Ti6PdAg (Pm-3)

This crystal was derived from Ti6PdAu (Pm-3) by replacing Au by Ag.

How was it computed?
We optimised the atoms and lattice with plane-wave r2SCAN in VASP, keeping the symmetry. For comparison we relaxed it with PBEsol (Quantum ESPRESSO).

Computing times, on virtual CPUs of a shared Intel Xeon server
Method | k-points | One run
r2SCAN (VASP) | 8×8×8 | not given
PBEsol (Quantum ESPRESSO) | 8×8×8 | 1.8 min on 8 CPUs
MS2 (VASP) | 8×8×8 | not given
HSE06 (VASP) | 6×6×6 | not given
One run is the wall time to compute the 8-atom cell from scratch, at fixed geometry with those k-points, plus any analysis of its bands, orbitals and charges, which differs between methods. HSE06 (VASP) takes its exact exchange from every second k-point along each axis.

The thermal expansion is from quasi-harmonic theory to first order, for the perfect crystal. Against 74 measured crystals, r2SCAN's mean coefficient was typically 10% off, and one time in ten 30% or more. PBEsol's was no worse, at 9% and 21%. The phonons were computed in supercells, with k-meshes of their own and a smearing of 0.3 eV. The learned potential's expansion is only a rough guide: typically 10% off PBEsol's, and at times a third or more. A metal's electrons add a small part, which the learned potential leaves out. The heat capacity is that of harmonic phonons and any free electrons at the static lattice, with the work of expansion. Against 65 measured crystals, the heat capacity in r2SCAN or PBEsol was typically 1.5% off, and one time in ten 5% or more.

Where are the atoms?
data_Ti6PdAg
_symmetry_space_group_name_H-M 'Pm-3'
_symmetry_Int_Tables_number 200
_cell_length_a 5.083
_cell_length_b 5.083
_cell_length_c 5.083
_cell_angle_alpha 90
_cell_angle_beta 90
_cell_angle_gamma 90
loop_
_atom_site_label
_atom_site_fract_x
_atom_site_fract_y
_atom_site_fract_z
Ti1 0 0.5 0.2462
Pd1 0 0 0
Ag1 0.5 0.5 0.5

What is known of its stability?
At 0 K, r2SCAN finds no imaginary vibration at the zone centre.

What does the calculation predict?
Property | r2SCAN | PBEsol
Formation energy (eV/atom) | −0.165 | −0.206
Volume per atom (Å³) | 16.41 | 15.91
Mean linear thermal expansion coefficient at 300 K (10⁻⁶/K) | 9.75 | 9.76
Heat capacity at constant pressure at 300 K (J/(K·mol of atoms)) | 24.5 | 24.6

It has no band gap in r2SCAN, and the states at the Fermi level are mainly Ti d. It has none in HSE06 either. The force field EAM disagrees on the volume per atom, giving 17.94 Å³.